Relaxed structures: SnGeSi2O8

A uniaxial stress strained SnGeSi2O8 along [010]. Positive strain is tensile. Indices refer to the conventional cell of the ordered crystal (Imm2). On the tetragonal axes of the simpler crystal in which Ge and Sn aren't told apart, [010] is of the type <100>. The atoms and the rest of the lattice relaxed, so that the only stress is the imposed one.

SnGeSi2O8 (Imm2), unstable to distortion according to a learned potential, relaxed in AM05 (VASP):
{"group": "Imm2", "cell": {"a": 6.185, "b": 6.335, "c": 5.76}, "sites": [["Ge", "2b", 0, 0.5, 0.9979], ["O", "4c", 0.1951, 0, 0.4709], ["O", "4c", 0.1989, 0, 0.0282], ["O", "4d", 0, 0.3115, 0.263], ["O", "4d", 0, 0.3169, 0.736], ["Si", "2a", 0, 0, 0.2503], ["Si", "2b", 0, 0.5, 0.5049], ["Sn", "2a", 0, 0, 0.7506]]}

SnGeSi2O8 (Imm2), unstable to distortion according to a learned potential, relaxed in optB88-vdW (CP2K):
{"group": "Imm2", "cell": {"a": 6.222, "b": 6.375, "c": 5.821}, "sites": [["Ge", "2b", 0, 0.5, 0.9974], ["O", "4c", 0.1944, 0, 0.4709], ["O", "4c", 0.198, 0, 0.028], ["O", "4d", 0, 0.3121, 0.2634], ["O", "4d", 0, 0.3176, 0.736], ["Si", "2a", 0, 0, 0.2504], ["Si", "2b", 0, 0.5, 0.5052], ["Sn", "2a", 0, 0, 0.7505]]}

SnGeSi2O8 (Imm2), +0.5% uniaxial strain along [010], relaxed in r2SCAN (VASP):
{"group": "Imm2", "cell": {"a": 6.149, "b": 6.339, "c": 5.732}, "sites": [["Ge", "2b", 0, 0.5, 0.9973], ["O", "4c", 0.196, 0, 0.471], ["O", "4c", 0.1993, 0, 0.028], ["O", "4d", 0, 0.3122, 0.2617], ["O", "4d", 0, 0.3167, 0.7374], ["Si", "2a", 0, 0, 0.2504], ["Si", "2b", 0, 0.5, 0.5056], ["Sn", "2a", 0, 0, 0.7504]]}

SnGeSi2O8 (Imm2), +0.5% uniaxial strain along [010], relaxed in PBEsol (GPAW):
{"group": "Imm2", "cell": {"a": 6.182, "b": 6.352, "c": 5.753}, "sites": [["Ge", "2b", 0, 0.5, 0.9979], ["O", "4c", 0.1955, 0, 0.4724], ["O", "4c", 0.1991, 0, 0.0268], ["O", "4d", 0, 0.3116, 0.2614], ["O", "4d", 0, 0.3163, 0.7377], ["Si", "2a", 0, 0, 0.2501], ["Si", "2b", 0, 0.5, 0.5047], ["Sn", "2a", 0, 0, 0.7506]]}

SnGeSi2O8 (Imm2), +0.5% uniaxial strain along [010], relaxed in optB88-vdW (CP2K):
{"group": "Imm2", "cell": {"a": 6.226, "b": 6.407, "c": 5.813}, "sites": [["Ge", "2b", 0, 0.5, 0.9974], ["O", "4c", 0.1941, 0, 0.4707], ["O", "4c", 0.1977, 0, 0.0282], ["O", "4d", 0, 0.3128, 0.2634], ["O", "4d", 0, 0.3177, 0.7361], ["Si", "2a", 0, 0, 0.2503], ["Si", "2b", 0, 0.5, 0.5053], ["Sn", "2a", 0, 0, 0.7504]]}

SnGeSi2O8 (Imm2), +1% uniaxial strain along [010], relaxed in r2SCAN (VASP):
{"group": "Imm2", "cell": {"a": 6.152, "b": 6.37, "c": 5.725}, "sites": [["Ge", "2b", 0, 0.5, 0.9973], ["O", "4c", 0.1957, 0, 0.4708], ["O", "4c", 0.1991, 0, 0.0282], ["O", "4d", 0, 0.3129, 0.2617], ["O", "4d", 0, 0.3168, 0.7375], ["Si", "2a", 0, 0, 0.2503], ["Si", "2b", 0, 0.5, 0.5056], ["Sn", "2a", 0, 0, 0.7504]]}

SnGeSi2O8 (Imm2), +1% uniaxial strain along [010], relaxed in PBEsol (GPAW):
{"group": "Imm2", "cell": {"a": 6.185, "b": 6.384, "c": 5.745}, "sites": [["Ge", "2b", 0, 0.5, 0.9979], ["O", "4c", 0.1953, 0, 0.4722], ["O", "4c", 0.1989, 0, 0.027], ["O", "4d", 0, 0.3123, 0.2615], ["O", "4d", 0, 0.3163, 0.7378], ["Si", "2a", 0, 0, 0.2501], ["Si", "2b", 0, 0.5, 0.5048], ["Sn", "2a", 0, 0, 0.7505]]}

SnGeSi2O8 (Imm2), +1% uniaxial strain along [010], relaxed in optB88-vdW (CP2K):
{"group": "Imm2", "cell": {"a": 6.23, "b": 6.439, "c": 5.805}, "sites": [["Ge", "2b", 0, 0.5, 0.9974], ["O", "4c", 0.1939, 0, 0.4705], ["O", "4c", 0.1975, 0, 0.0284], ["O", "4d", 0, 0.3135, 0.2634], ["O", "4d", 0, 0.3178, 0.7361], ["Si", "2a", 0, 0, 0.2502], ["Si", "2b", 0, 0.5, 0.5053], ["Sn", "2a", 0, 0, 0.7503]]}

SnGeSi2O8 (Imm2), +1.5% uniaxial strain along [010], relaxed in r2SCAN (VASP):
{"group": "Imm2", "cell": {"a": 6.154, "b": 6.402, "c": 5.718}, "sites": [["Ge", "2b", 0, 0.5, 0.9973], ["O", "4c", 0.1955, 0, 0.4706], ["O", "4c", 0.1989, 0, 0.0283], ["O", "4d", 0, 0.3136, 0.2617], ["O", "4d", 0, 0.3168, 0.7375], ["Si", "2a", 0, 0, 0.2502], ["Si", "2b", 0, 0.5, 0.5057], ["Sn", "2a", 0, 0, 0.7503]]}

SnGeSi2O8 (Imm2), +1.5% uniaxial strain along [010], relaxed in PBEsol (GPAW):
{"group": "Imm2", "cell": {"a": 6.188, "b": 6.416, "c": 5.738}, "sites": [["Ge", "2b", 0, 0.5, 0.9978], ["O", "4c", 0.1951, 0, 0.472], ["O", "4c", 0.1987, 0, 0.0271], ["O", "4d", 0, 0.313, 0.2615], ["O", "4d", 0, 0.3164, 0.7378], ["Si", "2a", 0, 0, 0.25], ["Si", "2b", 0, 0.5, 0.5048], ["Sn", "2a", 0, 0, 0.7505]]}

SnGeSi2O8 (Imm2), +1.5% uniaxial strain along [010], relaxed in AM05 (VASP):
{"group": "Imm2", "cell": {"a": 6.194, "b": 6.43, "c": 5.737}, "sites": [["Ge", "2b", 0, 0.5, 0.9978], ["O", "4c", 0.1944, 0, 0.4704], ["O", "4c", 0.1983, 0, 0.0286], ["O", "4d", 0, 0.3136, 0.2631], ["O", "4d", 0, 0.317, 0.7362], ["Si", "2a", 0, 0, 0.2501], ["Si", "2b", 0, 0.5, 0.5051], ["Sn", "2a", 0, 0, 0.7504]]}

SnGeSi2O8 (Imm2), +1.5% uniaxial strain along [010], relaxed in optB88-vdW (CP2K):
{"group": "Imm2", "cell": {"a": 6.234, "b": 6.471, "c": 5.798}, "sites": [["Ge", "2b", 0, 0.5, 0.9974], ["O", "4c", 0.1936, 0, 0.4703], ["O", "4c", 0.1972, 0, 0.0286], ["O", "4d", 0, 0.3143, 0.2635], ["O", "4d", 0, 0.318, 0.7361], ["Si", "2a", 0, 0, 0.2502], ["Si", "2b", 0, 0.5, 0.5053], ["Sn", "2a", 0, 0, 0.7503]]}

SnGeSi2O8 (Imm2), +1.5% uniaxial strain along [010], other dimensions held, relaxed in r2SCAN (VASP):
{"group": "Imm2", "cell": {"a": 6.147, "b": 6.402, "c": 5.74}, "sites": [["Ge", "2b", 0, 0.5, 0.9973], ["O", "4c", 0.1954, 0, 0.4706], ["O", "4c", 0.1989, 0, 0.0283], ["O", "4d", 0, 0.3136, 0.2617], ["O", "4d", 0, 0.3168, 0.7375], ["Si", "2a", 0, 0, 0.2502], ["Si", "2b", 0, 0.5, 0.5059], ["Sn", "2a", 0, 0, 0.7503]]}

SnGeSi2O8 (Imm2), +1.5% uniaxial strain along [010], other dimensions held, relaxed in PBEsol (GPAW):
{"group": "Imm2", "cell": {"a": 6.179, "b": 6.416, "c": 5.761}, "sites": [["Ge", "2b", 0, 0.5, 0.9978], ["O", "4c", 0.195, 0, 0.472], ["O", "4c", 0.1987, 0, 0.0271], ["O", "4d", 0, 0.3129, 0.2615], ["O", "4d", 0, 0.3164, 0.7378], ["Si", "2a", 0, 0, 0.25], ["Si", "2b", 0, 0.5, 0.505], ["Sn", "2a", 0, 0, 0.7505]]}

SnGeSi2O8 (Imm2), +1.5% uniaxial strain along [010], other dimensions held, relaxed in optB88-vdW (CP2K):
{"group": "Imm2", "cell": {"a": 6.222, "b": 6.471, "c": 5.821}, "sites": [["Ge", "2b", 0, 0.5, 0.9973], ["O", "4c", 0.1936, 0, 0.4703], ["O", "4c", 0.1973, 0, 0.0285], ["O", "4d", 0, 0.3142, 0.2635], ["O", "4d", 0, 0.3179, 0.7361], ["Si", "2a", 0, 0, 0.2502], ["Si", "2b", 0, 0.5, 0.5055], ["Sn", "2a", 0, 0, 0.7503]]}
